Crystal record: La2MnAuAl6 (P4mm)

The starting structure is that of La2AuCuAl6 (P4mm), with Cu replaced by Mn.

VASP relaxed the atoms and the lattice in PBE, with PBE PAW potentials (Al, Mn_pv, La, Au), a 520 eV cutoff, Gaussian smearing of 0.1 eV and 6×6×3 k-points along the computed cell's own vectors. The spins are collinear and spin–orbit coupling is left out, so no moment has an orbital part. An atom's moment is the part within a sphere round it, so the atoms' moments needn't add up to the cell's. In a test, such moments on V to Ni lay typically 0.2 to 0.4 μB from measured ordered moments. In a test, a search of spin orders like the one below ended with antiparallel spins for three in four known antiferromagnets, and with parallel ones for seven in eight ferromagnets.

Computing times, on virtual CPUs of a shared Intel Xeon server
Method | k-points | Work | Runs | Total CPU time
PBE (VASP) | 6×6×3 | 1 cell of 10 atoms, relaxed | 7 | 2 h
A total includes any relaxation, mostly from another method's geometry, and further runs for band edges, spin states, other properties or references, whose cells and meshes can differ.

The PBE formation energy is against the pure elements, each relaxed by the same method, and has no fitted corrections. In a test on known compounds, such values lay typically 0.05 eV per atom from measured enthalpies, and over 0.18 in one case of ten. It doesn't show whether the crystal is stable against other compounds.

Property | Method and value
Net spin moment of the 10-atom cell | PBE gives 3.64 μB
Formation energy | PBE gives −0.454 eV/atom
Volume | PBE gives 20.94 Å³ per atom

In PBE the state given has parallel spins, and no gap or one of under 0.1 eV. Its spins started with sizes of 4 μB on Mn. The crystal was first relaxed from a start with parallel spins, and two other patterns of signs were then tried at that geometry. The first state is the one given. The nearest other had antiparallel spins that cancel, and lay 18 meV per atom of Mn above it. An order that wasn't tried may lie lower. The relaxation kept the symmetry of the atoms and their starting spins. Any distortions of under 0.02 Å were then averaged out.

The crystal is tetragonal, P4mm (No. 99), with a = 4.335 Å, c = 11.139 Å. These and the sites are of the conventional cell, and the computed one has 10 atoms.

Element | Site | Position | Spin moment in PBE (μB)
Al | 2c | 0, 1/2, 0.2527 | −0.02
Al | 2c | 0, 1/2, 0.7509 | 0.01
Al | 1a | 0, 0, 0.4003 | 0.02
Al | 1b | 1/2, 1/2, 0.8991 | −0.01
Mn | 1b | 1/2, 1/2, 0.1266 | 3.30
La | 1a | 0, 0, 0.9978 | 0.01
La | 1b | 1/2, 1/2, 0.4890 | 0.00
Au | 1a | 0, 0, 0.6258 | 0.01